Relaxed structures: Sn2SSeTe2

The amount of Bi in Sn2SSeTe2 was varied, by putting it in place of one Te atom (site 2 of 2) in cells of 24 and 12 atoms. In each cell the atoms and the lattice relaxed.

Sn2SSeTe2 (P3m1), relaxed in r2SCAN+D3(BJ) (VASP):
{"group": "P3m1", "cell": {"a": 3.913, "c": 12.834}, "sites": [["S", "1a", 0, 0, 0.9876], ["Se", "1b", "1/3", "2/3", 0.7591], ["Sn", "1b", "1/3", "2/3", 0.3745], ["Sn", "1c", "2/3", "1/3", 0.879], ["Te", "1a", 0, 0, 0.5171], ["Te", "1c", "2/3", "1/3", 0.2326]]}

Bi substituting for Te (site 2 of 2) in Sn2SSeTe2 (P3m1), 12.5% Bi, relaxed in PBE+D3(BJ) (VASP):
{"group": "P3m1", "cell": {"a": 7.892, "c": 12.252}, "sites": [["Bi", "1a", 0, 0, 0.5988], ["S", "1a", 0, 0, 0.9861], ["S", "3d", 0.5066, 0.0132, 0.9942], ["Se", "1c", "2/3", "1/3", 0.7441], ["Se", "3d", 0.1656, 0.3312, 0.7368], ["Sn", "1b", "1/3", "2/3", 0.8949], ["Sn", "1c", "2/3", "1/3", 0.3732], ["Sn", "3d", 0.1669, 0.3337, 0.3696], ["Sn", "3d", 0.3369, 0.1684, 0.8738], ["Te", "1b", "1/3", "2/3", 0.2269], ["Te", "3d", 0.3355, 0.1678, 0.222], ["Te", "3d", 0.5026, 0.0053, 0.5288]]}

Bi substituting for Te (site 2 of 2) in Sn2SSeTe2 (P3m1), 12.5% Bi, relaxed in r2SCAN+D3(BJ) (VASP):
{"group": "P3m1", "cell": {"a": 7.893, "c": 12.741}, "sites": [["Bi", "1a", 0, 0, 0.6155], ["S", "1a", 0, 0, 0.9794], ["S", "3d", 0.5071, 0.0141, 0.9867], ["Se", "1c", "2/3", "1/3", 0.7517], ["Se", "3d", 0.1637, 0.3274, 0.7446], ["Sn", "1b", "1/3", "2/3", 0.8933], ["Sn", "1c", "2/3", "1/3", 0.3753], ["Sn", "3d", 0.1689, 0.3379, 0.366], ["Sn", "3d", 0.3379, 0.1689, 0.8745], ["Te", "1b", "1/3", "2/3", 0.2289], ["Te", "3d", 0.339, 0.1695, 0.2291], ["Te", "3d", 0.501, 0.002, 0.5178]]}

Bi substituting for Te (site 2 of 2) in Sn2SSeTe2 (P3m1), 12.5% Bi, relaxed in LDA (CP2K):
{"group": "P3m1", "cell": {"a": 7.852, "c": 12.08}, "sites": [["Bi", "1a", 0, 0, 0.598], ["S", "1a", 0, 0, 0.9867], ["S", "3d", 0.5059, 0.0119, 0.994], ["Se", "1c", "2/3", "1/3", 0.7455], ["Se", "3d", 0.1653, 0.3305, 0.7382], ["Sn", "1b", "1/3", "2/3", 0.8951], ["Sn", "1c", "2/3", "1/3", 0.3739], ["Sn", "3d", 0.1682, 0.3364, 0.3683], ["Sn", "3d", 0.3359, 0.1679, 0.8731], ["Te", "1b", "1/3", "2/3", 0.226], ["Te", "3d", 0.3354, 0.1677, 0.2236], ["Te", "3d", 0.5022, 0.0044, 0.5276]]}

Bi substituting for Te (site 2 of 2) in Sn2SSeTe2 (P3m1), 25% Bi, relaxed in PBE+D3(BJ) (VASP):
12
Lattice="1.9719 -3.4154 0 -3.9438 0 0 0 0 -24.7393" pbc="T T T"
S 0 0 -24.626
Sn 0 -2.277 -23.202
Se -1.972 -1.138 -21.637
Te 0 0 -18.923
Sn -1.972 -1.138 -17.052
Te 0 -2.277 -15.213
S 0 0 -12.307
Sn 0 -2.277 -10.949
Se -1.972 -1.138 -8.883
Bi 0 0 -7.046
Sn -1.972 -1.138 -4.464
Te 0 -2.277 -2.688

Bi substituting for Te (site 2 of 2) in Sn2SSeTe2 (P3m1), 25% Bi, relaxed in r2SCAN+D3(BJ) (VASP):
12
Lattice="1.9747 -3.4204 0 -3.9495 0 0 0 0 -25.3782" pbc="T T T"
S 0 0 -25.241
Sn 0 -2.28 -23.85
Se -1.975 -1.14 -22.329
Te 0 0 -19.243
Sn -1.975 -1.14 -17.426
Te 0 -2.28 -15.621
S 0 0 -12.477
Sn 0 -2.28 -11.157
Se -1.975 -1.14 -9.097
Bi 0 0 -7.282
Sn -1.975 -1.14 -4.666
Te 0 -2.28 -2.913

Bi substituting for Te (site 2 of 2) in Sn2SSeTe2 (P3m1), 25% Bi, relaxed in LDA (CP2K):
12
Lattice="1.9626 -3.3993 0 -3.9252 0 0 0 0 -24.3536" pbc="T T T"
S 0 0 -24.267
Sn 0 -2.266 -22.856
Se -1.963 -1.133 -21.33
Te 0 0 -18.595
Sn -1.963 -1.133 -16.762
Te 0 -2.266 -14.963
S 0 0 -12.084
Sn 0 -2.266 -10.751
Se -1.963 -1.133 -8.76
Bi 0 0 -6.947
Sn -1.963 -1.133 -4.401
Te 0 -2.266 -2.671
